Relaxed structures: CuHg2BS4

In CuHg2BS4, every B atom was replaced by Al or Ga. Each began in the structure of CuHg2BS4, and the atoms and the lattice relaxed within its symmetry.

CuHg2BS4 (I-4), relaxed in LDA (ABINIT):
{"group": "I-4", "cell": {"a": 5.385, "c": 10.023}, "sites": [["B", "2c", 0, 0.5, 0.25], ["Cu", "2a", 0, 0, 0], ["Hg", "2b", 0, 0, 0.5], ["Hg", "2d", 0, 0.5, 0.75], ["S", "8g", 0.1793, 0.2773, 0.1353]]}

CuHg2GaS4 (I-4), relaxed in LDA (ABINIT):
{"group": "I-4", "cell": {"a": 5.551, "c": 10.802}, "sites": [["Cu", "2a", 0, 0, 0], ["Ga", "2c", 0, 0.5, 0.25], ["Hg", "2b", 0, 0, 0.5], ["Hg", "2d", 0, 0.5, 0.75], ["S", "8g", 0.209, 0.2475, 0.1228]]}
